Relaxed structures from a DFT study of Ge on B's site in BN (F-43m)

They can include metastable forms and reference structures, such as a clean host or a free molecule. Learned potentials proposed many of the starting structures, and made any amorphous part.

A periodic cell (B63GeN64, charge +1), relaxed in DD-RSH-CAM:
128
Lattice="-7.2194 0 7.2194 0 7.2194 7.2194 -7.2194 7.2194 0" pbc="T T T"
B -3.61 3.609 0.002
B -3.615 1.809 1.81
B -5.41 3.603 1.81
B -1.809 3.615 1.81
B -3.604 5.41 1.81
N -2.708 2.707 2.707
N -4.511 4.511 2.707
N -6.317 6.316 2.71
N -8.122 8.121 2.71
B -3.609 0 3.61
B -5.41 1.808 3.605
B -1.809 1.809 3.616
B -7.218 3.609 3.611
B -3.61 3.609 3.611
B -0.001 3.609 3.61
B -9.026 5.412 3.621
B -5.41 5.41 3.616
B -1.809 5.41 3.605
B -7.219 7.219 3.62
B -3.61 7.218 3.611
B -5.413 9.025 3.621
N -4.511 2.707 4.511
N -6.316 4.512 4.511
N -2.708 4.511 4.511
N -8.122 6.316 4.513
N -4.512 6.315 4.511
N -9.926 8.122 4.511
N -6.317 8.121 4.513
N -8.123 9.926 4.511
B -3.604 1.808 5.411
B -9.026 3.62 5.413
B -5.41 3.615 5.411
B -1.809 3.603 5.411
B -10.818 5.412 5.413
B -7.217 5.416 5.417
B -3.615 5.41 5.411
B -9.023 7.221 5.417
B -5.416 7.217 5.417
B -7.221 9.022 5.417
B -3.621 9.026 5.413
B -5.412 10.817 5.413
N -6.317 2.71 6.316
N -8.122 4.513 6.316
N -4.512 4.512 6.315
N -9.925 6.316 6.316
N -6.317 6.317 6.316
N -2.71 6.317 6.316
N -11.728 8.121 6.316
N -8.121 8.121 6.316
N -4.514 8.121 6.316
N -9.926 9.926 6.315
N -6.317 9.924 6.316
N -8.121 11.728 6.316
B -7.22 3.618 7.22
B -3.61 3.609 7.22
B -9.023 5.416 7.222
B -5.416 5.416 7.218
B -10.82 7.219 7.22
B -7.219 7.219 7.22
B -3.618 7.219 7.22
Ge 0 7.219 7.218
B -9.023 9.022 7.218
B -5.416 9.022 7.222
B -12.589 9.069 7.225
B -7.219 10.819 7.22
B -9.069 12.588 7.225
N -8.122 2.71 8.121
N -9.926 4.512 8.122
N -6.317 4.513 8.121
N -11.728 6.316 8.121
N -8.121 6.317 8.12
N -4.514 6.317 8.121
N -9.925 8.121 8.121
N -6.317 8.121 8.12
N -2.711 8.121 8.121
N -11.714 9.943 8.121
N -8.122 9.924 8.121
N -4.512 9.926 8.122
N -9.944 11.714 8.122
N -6.317 11.727 8.121
N -13.428 8.23 8.231
N -8.23 13.427 8.231
B -5.413 3.62 9.027
B -7.221 5.415 9.024
B -3.62 5.412 9.027
B -9.023 7.217 9.024
B -5.416 7.221 9.024
B -10.818 9.025 9.027
B -7.217 9.022 9.024
B -9.026 10.818 9.027
B -12.589 7.223 9.071
B -14.435 9.069 9.07
B -7.223 12.588 9.07
B -9.069 14.434 9.071
N -8.123 4.512 9.925
N -9.926 6.315 9.925
N -6.317 6.316 9.924
N -11.714 8.122 9.943
N -8.122 8.121 9.924
N -4.512 8.122 9.925
N -13.535 9.944 9.943
N -9.926 9.926 9.925
N -6.316 9.926 9.925
N -11.732 11.731 9.925
N -8.123 11.713 9.943
N -9.944 13.535 9.943
B -5.412 5.412 10.819
B -7.219 7.219 10.821
B -9.026 9.026 10.819
B -10.829 10.828 10.83
N -8.121 6.317 11.727
N -9.944 8.122 11.713
N -6.317 8.121 11.727
N -11.732 9.926 11.73
N -8.123 9.944 11.713
N -13.535 11.713 11.713
N -9.926 11.731 11.73
N -11.714 13.535 11.713
B -9.07 7.224 12.589
B -7.225 9.07 12.589
B -14.433 12.587 12.589
B -12.588 14.433 12.589
N -8.232 8.232 13.427
N -13.426 13.425 13.426
N -9.944 9.944 13.534
N -11.714 11.713 13.534
B -9.069 9.069 14.435
B -12.588 12.588 14.435

A periodic cell (B63GeN64, charge -1), relaxed in DD-RSH-CAM:
128
Lattice="-7.2194 0 7.2194 0 7.2194 7.2194 -7.2194 7.2194 0" pbc="T T T"
B -3.611 1.805 1.809
B -5.416 3.609 1.809
B -7.221 5.411 1.812
B -9.03 7.219 1.812
B -5.382 7.239 1.881
B -7.2 9.058 1.881
N -2.706 2.71 2.705
N -4.51 4.514 2.705
N -6.312 6.315 2.72
N -8.124 8.128 2.72
B -1.808 1.805 3.613
B -3.611 3.61 3.612
B -9.02 5.419 3.605
B -5.416 5.413 3.613
B -7.217 7.223 3.613
N -4.512 2.708 4.511
N -6.316 4.518 4.506
N -2.706 4.514 4.508
N -8.119 6.321 4.512
N -4.51 6.318 4.51
N -9.921 8.124 4.506
N -6.314 8.126 4.513
N -8.122 9.93 4.51
B -5.426 0.029 5.428
B -7.188 1.79 5.434
B -9.02 3.619 5.403
B -5.418 3.626 5.42
B -1.809 3.61 5.418
B -10.82 5.42 5.403
B -7.217 5.416 5.413
B -3.611 5.412 5.418
B -9.024 7.223 5.413
B -5.412 7.22 5.413
B -1.879 7.238 5.382
B -10.813 9.023 5.42
B -7.219 9.028 5.413
B -7.201 12.564 5.381
N -6.314 2.754 6.313
N -8.123 4.519 6.312
N -4.508 4.517 6.315
N -9.92 6.316 6.312
N -6.315 6.321 6.314
N -2.72 6.316 6.31
N -11.687 8.124 6.313
N -8.118 8.125 6.314
N -4.514 8.126 6.313
N -9.922 9.932 6.315
N -6.314 9.926 6.313
N -8.123 11.721 6.31
Ge -7.051 0.171 7.055
B -5.437 1.784 7.184
B -7.211 3.623 7.213
B -9.022 5.417 7.216
B -5.412 5.415 7.218
B -1.812 5.409 7.222
B -10.816 7.228 7.213
B -7.218 7.222 7.218
B -3.611 7.222 7.218
B -9.025 9.028 7.218
B -5.412 9.027 7.219
B -1.875 9.058 7.201
B -10.825 10.834 7.225
B -7.217 10.829 7.218
B -5.382 12.567 7.202
N -8.116 2.704 8.116
N -9.925 4.515 8.119
N -6.314 4.519 8.122
N -11.734 6.324 8.116
N -8.119 6.32 8.118
N -4.512 6.321 8.118
N -9.92 8.126 8.121
N -6.315 8.124 8.117
N -2.72 8.128 8.122
N -11.71 9.948 8.122
N -8.119 9.928 8.118
N -4.511 9.929 8.12
N -9.926 11.733 8.117
N -6.312 11.721 8.122
N -8.164 13.496 8.164
N -13.424 8.235 8.361
B -9.02 3.611 9.022
B -5.401 3.619 9.022
B -10.828 5.419 9.022
B -7.215 5.416 9.024
B -3.604 5.419 9.022
B -9.024 7.225 9.024
B -5.412 7.222 9.025
B -10.819 9.038 9.022
B -7.217 9.027 9.026
B -9.02 10.836 9.022
N -8.121 4.514 9.923
N -9.925 6.319 9.923
N -6.314 6.316 9.918
N -8.123 8.125 9.918
N -4.508 8.124 9.92
N -9.92 9.937 9.919
N -6.316 9.932 9.921
N -11.722 11.738 9.919
N -8.117 11.733 9.925
N -9.926 13.542 9.925
N -11.698 8.13 9.953
N -13.529 9.962 9.953
B -9.022 5.418 10.827
B -5.403 5.418 10.819
B -10.825 7.231 10.825
B -7.212 7.227 10.816
B -12.625 9.033 10.837
B -9.022 9.037 10.819
B -5.418 9.021 10.815
B -14.428 10.834 10.826
B -10.821 10.838 10.822
B -7.224 10.833 10.826
B -10.824 14.436 10.825
N -8.119 6.321 11.73
N -9.954 8.129 11.697
N -6.316 8.122 11.688
N -11.727 9.932 11.726
N -8.124 9.948 11.708
N -13.529 11.706 11.698
N -9.92 11.739 11.723
N -11.709 13.536 11.707
B -10.837 9.034 12.626
B -12.625 10.822 12.626
N -8.355 8.233 13.42
N -13.425 13.309 13.419
N -9.953 9.961 13.528
N -11.699 11.707 13.528
B -10.826 10.833 14.43

A periodic cell (B63GeN64, net moment 1 μB), relaxed in DD-RSH-CAM:
128
Lattice="-7.2194 0 7.2194 0 7.2194 7.2194 -7.2194 7.2194 0" pbc="T T T"
B -1.828 1.828 -0.001
B -5.389 5.388 -0.001
Ge -0.073 0.072 0.074
B -5.41 3.603 1.806
B -3.603 5.409 1.806
B -7.218 9.047 1.829
N -2.704 2.703 2.703
N -4.51 4.509 2.705
N -6.318 6.317 2.705
N -8.117 8.116 2.719
B -5.409 1.804 3.606
B -7.223 3.61 3.612
B -3.607 3.606 3.608
B -9.029 5.412 3.622
B -5.411 5.411 3.612
B -1.805 5.409 3.605
B -10.831 7.217 3.613
B -7.221 7.22 3.619
B -3.611 7.222 3.612
B -9.021 9.021 3.617
B -5.412 9.028 3.622
B -7.218 10.83 3.613
N -4.51 2.706 4.508
N -6.315 4.511 4.51
N -2.706 4.509 4.508
N -8.121 6.314 4.513
N -4.512 6.314 4.51
N -9.926 8.12 4.511
N -6.315 8.12 4.513
N -8.121 9.925 4.511
B -9.029 3.621 5.412
B -5.411 3.611 5.412
B -10.826 5.414 5.415
B -7.219 5.413 5.415
B -3.613 5.41 5.412
B -12.606 7.218 5.388
B -9.022 7.219 5.414
B -5.414 7.218 5.415
B -10.824 9.024 5.41
B -7.22 9.021 5.414
B -3.622 9.028 5.412
B -9.024 10.823 5.41
B -5.415 10.825 5.415
B -7.218 12.606 5.389
N -6.317 2.706 6.316
N -8.122 4.514 6.314
N -4.512 4.511 6.314
N -9.924 6.316 6.315
N -6.317 6.316 6.315
N -2.708 6.316 6.315
N -11.721 8.122 6.315
N -8.121 8.12 6.316
N -4.515 8.12 6.314
N -9.925 9.924 6.314
N -6.317 9.923 6.316
N -8.123 11.721 6.315
B -7.22 3.617 7.222
B -9.022 5.413 7.221
B -5.413 5.412 7.22
B -10.821 7.218 7.22
B -7.219 7.218 7.22
B -3.619 7.219 7.222
B -9.023 9.022 7.218
B -5.414 9.022 7.221
B -12.57 9.062 7.234
B -10.831 10.83 7.225
B -7.219 10.82 7.22
B -3.611 10.829 7.218
B -9.062 12.571 7.233
N -8.116 2.719 8.115
N -9.926 4.511 8.12
N -6.315 4.514 8.12
N -11.722 6.315 8.122
N -8.121 6.316 8.119
N -4.515 6.314 8.12
N -9.923 8.121 8.121
N -6.317 8.12 8.119
N -2.721 8.115 8.115
N -8.122 9.922 8.121
N -4.512 9.925 8.12
N -11.707 9.95 8.124
N -9.951 11.707 8.123
N -6.316 11.722 8.122
N -13.364 8.236 8.234
N -8.237 13.364 8.234
B -9.021 3.613 9.022
B -5.411 3.621 9.029
B -7.22 5.412 9.023
B -3.623 5.41 9.029
B -9.022 7.217 9.023
B -5.413 7.219 9.023
B -10.819 9.027 9.028
B -7.218 9.022 9.023
B -3.615 9.02 9.022
B -9.028 10.818 9.028
B -9.048 14.436 9.049
B -12.573 7.231 9.062
B -7.232 12.573 9.062
N -8.121 4.511 9.925
N -9.925 6.314 9.924
N -6.317 6.316 9.923
N -11.707 8.124 9.95
N -8.122 8.121 9.922
N -4.513 8.12 9.925
N -13.532 9.945 9.945
N -9.928 9.927 9.926
N -6.315 9.924 9.924
N -11.733 11.733 9.93
N -8.125 11.707 9.95
N -9.947 13.532 9.945
B -5.414 5.414 10.827
B -7.22 7.219 10.823
B -9.028 9.027 10.819
B -10.833 10.832 10.833
N -8.123 6.315 11.721
N -9.951 8.124 11.706
N -6.316 8.123 11.721
N -11.733 9.93 11.732
N -8.125 9.95 11.706
N -13.536 11.722 11.722
N -9.93 11.733 11.732
N -11.723 13.535 11.722
B -9.062 7.231 12.573
B -7.233 9.061 12.573
N -8.237 8.236 13.364
N -9.946 9.944 13.531
N -11.722 11.722 13.536
N -13.461 13.461 13.461
